Relaxed structures: In2Ga2AlP5

Films of In2Ga2AlP5 with (11-20) faces were cut to different thicknesses. Each has the bulk's composition, and bare surfaces. Indices refer to the conventional cell of the ordered crystal (R3m). The in-plane lattice was held at the bulk's, and all atoms relaxed.

In2Ga2AlP5 (R3m), relaxed in PBEsol (VASP):
{"group": "R3m", "cell": {"a": 3.971, "c": 48.843}, "sites": [["Al", "3a", 0, 0, 0.6016], ["Ga", "3a", 0, 0, 0.8], ["Ga", "3a", 0, 0, 0.9984], ["In", "3a", 0, 0, 0.2003], ["In", "3a", 0, 0, 0.3989], ["P", "3a", 0, 0, 0.1484], ["P", "3a", 0, 0, 0.3469], ["P", "3a", 0, 0, 0.5535], ["P", "3a", 0, 0, 0.752], ["P", "3a", 0, 0, 0.95]]}

The (11-20) surface of In2Ga2AlP5 (R3m), 4.0 Å film, relaxed in PBEsol (VASP):
20
Lattice="16.4418 0 0 -0.9589 6.8101 0 0 0 14.9852" pbc="T T F"
P 11.357 5.233 6.156
P 4.551 6.571 6.159
P 15.45 1.251 6.385
P 8.643 2.59 6.375
P 1.819 3.864 6.383
In 13.194 0.515 7.22
In 6.386 1.861 7.213
Ga 9.351 4.665 7.176
Al 2.56 5.928 7.194
Ga -0.247 3.277 7.252
Ga -0.727 6.682 7.733
Ga 9.83 1.26 7.809
Al 3.04 2.523 7.792
In 12.715 3.92 7.765
In 5.907 5.266 7.772
P 2.298 0.459 8.602
P 14.971 4.656 8.6
P 8.164 5.995 8.611
P 11.836 1.828 8.83
P 5.03 3.166 8.826

The (11-20) surface of In2Ga2AlP5 (R3m), 6.0 Å film, relaxed in PBEsol (VASP):
30
Lattice="16.4418 0 0 -0.9589 6.8101 0 0 0 16.9705" pbc="T T F"
P 11.5 5.047 6.167
P 4.706 6.364 6.165
P 15.66 1.077 6.366
P 8.814 2.425 6.359
P 1.918 3.763 6.386
In 6.389 1.875 6.744
In 13.227 0.547 6.754
Ga -0.273 3.275 6.945
Ga 9.34 4.635 6.901
Al 2.539 5.958 6.913
Ga 16.387 0.188 8.485
P 2.329 0.489 8.485
Ga 9.512 1.549 8.485
P 11.875 1.807 8.485
Al 2.685 2.886 8.485
P 5.046 3.137 8.485
In 12.399 4.277 8.485
P 14.954 4.623 8.485
In 5.603 5.599 8.485
P 8.165 5.965 8.485
Ga -0.273 3.275 10.026
Ga 9.34 4.635 10.069
Al 2.539 5.958 10.058
In 13.227 0.547 10.216
In 6.389 1.875 10.226
P 15.66 1.077 10.604
P 8.814 2.425 10.611
P 1.918 3.763 10.584
P 11.5 5.047 10.804
P 4.706 6.364 10.805

The (11-20) surface of In2Ga2AlP5 (R3m), 7.9 Å film, relaxed in PBEsol (VASP):
40
Lattice="16.4418 0 0 -0.9589 6.8101 0 0 0 18.9557" pbc="T T F"
P 11.498 5.055 6.087
P 4.663 6.389 6.088
P 15.651 1.084 6.403
P 8.822 2.418 6.39
P 1.94 3.755 6.411
In 13.244 0.49 6.874
In 6.419 1.82 6.859
Ga 9.401 4.604 6.986
Al 2.573 5.925 7.022
Ga -0.213 3.241 7.078
In 12.5 4.191 8.275
In 5.691 5.522 8.258
Ga -0.017 0.123 8.421
Ga 9.568 1.472 8.425
Al 2.764 2.813 8.412
P 15.014 4.577 8.543
P 8.208 5.911 8.516
P 2.344 0.445 8.551
P 11.909 1.766 8.555
P 5.107 3.096 8.555
P 15.494 1.171 10.413
P 8.688 2.506 10.44
P 1.864 3.85 10.404
P 11.43 5.171 10.401
P 4.627 6.501 10.4
Ga -0.496 3.528 10.535
Ga 9.089 4.877 10.531
Al 2.285 6.218 10.544
In 12.98 0.786 10.681
In 6.171 2.117 10.697
Al 3.052 2.52 11.933
Ga -0.693 6.646 11.878
Ga 9.881 1.199 11.969
In 12.764 3.895 12.082
In 5.94 5.225 12.097
P 2.419 0.35 12.545
P 15.172 4.489 12.553
P 8.343 5.823 12.566
P 11.977 1.65 12.869
P 5.142 2.984 12.868
